LaNi2GaSi (I4mm)

This crystal was modelled from LaNi2SnGe (I4mm; itself made from LaNi2Sn2 by substitution) by replacing Ge by Si, then replacing Sn by Ga.

PBE: plane-wave DFT (VASP), gave the structure
PET-OMat-S: machine-learned potential, relaxed for itself
PBEsol: plane-wave DFT (our DFT code), relaxed for itself

Computing times, on virtual CPUs of a shared Intel Xeon (Granite Rapids) server
Method | k-points | One run
PBE (VASP) | 9×9×9 | not given
PBEsol (our DFT code) | 9×9×9 | 37 s on 1 CPU
r2SCAN (our DFT code) | 9×9×9 | 69 s on 1 CPU
PET-OMat-S | n/a | under 1 s on 1 CPU
One run is the wall time to compute the 5-atom cell from scratch, at fixed geometry with those k-points, plus any analysis of its bands, orbitals and charges, which differs between methods.

The density of states is a broadened average over interpolated bands, and can be 20% or more from the value at the Fermi level itself. The properties listed below are for a state with no moment on Ni.

Method | Formation energy (eV/atom) | Volume per atom (Å³) | Bulk modulus (GPa) | Density of states at E_F (states/eV per atom)
PBE | −0.663 | 17.25 | n/a | 0.93
PET-OMat-S | −0.662 | 17.10 | 101 | n/a
PBEsol | −0.684 | 16.56 | n/a | 0.93

It has no band gap in PBE.

At 0 K, PET-OMat-S finds no imaginary vibration in a supercell of 40 atoms.

data_LaNi2GaSi
_symmetry_space_group_name_H-M 'I4mm'
_symmetry_Int_Tables_number 107
_cell_length_a 4.175
_cell_length_b 4.175
_cell_length_c 9.901
_cell_angle_alpha 90
_cell_angle_beta 90
_cell_angle_gamma 90
loop_
_atom_site_label
_atom_site_fract_x
_atom_site_fract_y
_atom_site_fract_z
Ni1 0 0.5 0.2433
Si1 0 0 0.6414
Ga1 0 0 0.3686
La1 0 0 0.0035